Relaxed structures: BaNi2As2

Hydrostatic pressure was applied to BaNi2As2. The atoms and the lattice relaxed at each pressure.

BaNi2As2 (I4/mmm), at 4 GPa, relaxed in PBEsol (VASP):
{"group": "I4/mmm", "cell": {"a": 4.045, "c": 11.306}, "sites": [["As", "4e", 0, 0, 0.3502], ["Ba", "2a", 0, 0, 0], ["Ni", "4d", 0, 0.5, 0.25]]}

BaNi2As2 (I4/mmm), at 8 GPa, relaxed in PBEsol (VASP):
{"group": "I4/mmm", "cell": {"a": 4.032, "c": 10.891}, "sites": [["As", "4e", 0, 0, 0.3532], ["Ba", "2a", 0, 0, 0], ["Ni", "4d", 0, 0.5, 0.25]]}

BaNi2As2 (I4/mmm), at 16 GPa, relaxed in PBEsol (VASP):
{"group": "I4/mmm", "cell": {"a": 4.063, "c": 9.852}, "sites": [["As", "4e", 0, 0, 0.3615], ["Ba", "2a", 0, 0, 0], ["Ni", "4d", 0, 0.5, 0.25]]}
